Hexagonal In2NI from first principles

In2NI was modelled from Ga2NBr (P-6m2; itself made from GaS by substitution) by replacing Br by I, then replacing Ga by In.

How was it computed?
Structure relaxed by r2SCAN+rVV10 in our DFT code. Also run on that structure: the hybrid HSE06 (our DFT code). Relaxed separately: rVV10 (VASP) and LDA (our DFT code).

Computing times, on virtual CPUs of a shared Intel Xeon (Granite Rapids) server
Method | k-points | One run
r2SCAN+rVV10 (our DFT code) | 13×13×2 | 1.9 min on 2 CPUs
r2SCAN+rVV10 (VASP) | 13×13×2 | not given
rVV10 (VASP) | 13×13×2 | not given
LDA (our DFT code) | 13×13×2 | 48 s on 1 CPU
SCAN (VASP) | 13×13×2 | not given
HSE06 (our DFT code) | 8×8×1 | 2.4 min on 2 CPUs
One run is the wall time to compute the 8-atom cell from scratch, at fixed geometry with those k-points, plus any analysis of its bands, orbitals and charges, which differs between methods.

A machine-learned potential finds that this structure, once disturbed, distorts and gains at least 162 meV per atom. Spin-orbit coupling is left out of the properties listed below, though the crystal holds I. The formation energy's elemental references include the I2 molecule.

What does the calculation predict?
Method | Band gap (eV) | Formation energy (eV/atom) | Volume per atom (Å³)
r2SCAN+rVV10 | 0.14 | 0.032 | 27.97
HSE06 | 0.55 | n/a | n/a
rVV10 | 0.00 | 0.059 | 28.96
LDA | 0.02 | 0.020 | 26.48

Local-orbital vdW-DF in the program SIESTA disagrees on the volume per atom, giving 32.77 Å³.

What is known of its stability?
In r2SCAN+rVV10 it is unstable against its elements.

Where are the atoms?
The crystal is hexagonal (P-6m2). Its primitive cell in fractional coordinates:
a, b, c = 3.666, 3.666, 19.222 Å; α, β, γ = 90°, 90°, 120°
N 0.3333 0.6667 0.1027
N 0.3333 0.6667 0.8973
In 0 0 0.1022
In 0.3333 0.6667 0.6064
In 0.3333 0.6667 0.3936
In 0 0 0.8978
I 0 0 0.7193
I 0 0 0.2807